Computed properties of Ba4Ca8AlPb3 (Cm)

This crystal was built from BaCa2Sn (Cmcm) by replacing Sn by Al, then replacing 75% of the Al by Pb in an ordered pattern.

How was it computed?
Structure relaxed by r2SCAN in a DFT program. Also run on that structure: the hybrid HSE06. Relaxed separately: PBEsol.

Computing times, on virtual CPUs of a shared AMD EPYC server
Method | k-points | One run
r2SCAN | 5×5×5 | 3.5 min on 2 CPUs
PBEsol | 5×5×5 | 2.4 min on 2 CPUs
r2SCAN+rVV10 | 5×5×5 | 2.5 min on 2 CPUs
HSE06 | 5×5×5 | 94 s on 16 CPUs
One run is the wall time to compute the 16-atom cell from scratch, at fixed geometry with those k-points, plus any analysis of its bands, orbitals and charges, which differs between methods.

HSE06 tends to make a metal's bands too wide and its moments too large, so a GGA is often nearer to measurement. The density of states is a broadened average over interpolated bands, and can be 20% or more from the value at the Fermi level itself.

Where are the atoms?
The crystal is monoclinic (Cm). Its primitive cell in extended XYZ format, in Å:
16
Lattice="-7.2814 0.0321 0 -3.4607 -9.8693 0 -1.9103 4.9507 8.9848" pbc="T T T"
Ca -9.719 -6.598 0.408
Ca -4.384 -1.692 0.488
Ca -2.897 1.687 8.512
Ca -8.293 -3.162 8.512
Ca -2.897 1.687 4.965
Ca -8.293 -3.162 4.965
Ca -9.755 -6.611 4.004
Ca -4.347 -1.68 4.085
Pb -4.569 1.08 2.247
Pb -2.659 -3.871 2.245
Pb -8.099 -5.965 6.739
Al -9.99 -1.02 6.739
Ba -6.104 -5.202 2.248
Ba -8.014 -0.251 2.244
Ba -6.576 0.333 6.739
Ba -4.623 -4.663 6.739

What does the calculation predict?
Property | r2SCAN | HSE06 | PBEsol
Formation energy (eV/atom) | −0.423 | n/a | −0.337
Volume per atom (Å³) | 40.42 | n/a | 38.71
Density of states within 0.4 eV of E_F (states/eV per atom) | 0.64 | 0.51 | 0.81

It has no band gap in r2SCAN. It has none in HSE06 either.

What is known of its stability?
At 0 K, the machine-learned potential PET-OMat-S finds no imaginary vibration in a supercell of 32 atoms.